Relaxed structures: Ge2C3

Hydrostatic pressure was applied to Ge2C3. The atoms and the lattice relaxed at each pressure.

Ge2C3 (R-3m), at 1.5 GPa, relaxed in rVV10:
{"group": "R-3m", "cell": {"a": 2.896, "c": 47.18}, "sites": [["C", "6c", 0, 0, 0.1075], ["C", "6c", 0, 0, 0.139], ["C", "6c", 0, 0, 0.4841], ["Ge", "6c", 0, 0, 0.2461], ["Ge", "6c", 0, 0, 0.3]]}

Ge2C3 (R-3m), at 3 GPa, relaxed in rVV10:
{"group": "R-3m", "cell": {"a": 2.885, "c": 46.862}, "sites": [["C", "6c", 0, 0, 0.1072], ["C", "6c", 0, 0, 0.1388], ["C", "6c", 0, 0, 0.484], ["Ge", "6c", 0, 0, 0.2466], ["Ge", "6c", 0, 0, 0.3008]]}

Ge2C3 (R-3m), at 4.5 GPa, relaxed in rVV10:
{"group": "R-3m", "cell": {"a": 2.874, "c": 46.62}, "sites": [["C", "6c", 0, 0, 0.107], ["C", "6c", 0, 0, 0.1388], ["C", "6c", 0, 0, 0.4839], ["Ge", "6c", 0, 0, 0.247], ["Ge", "6c", 0, 0, 0.3012]]}
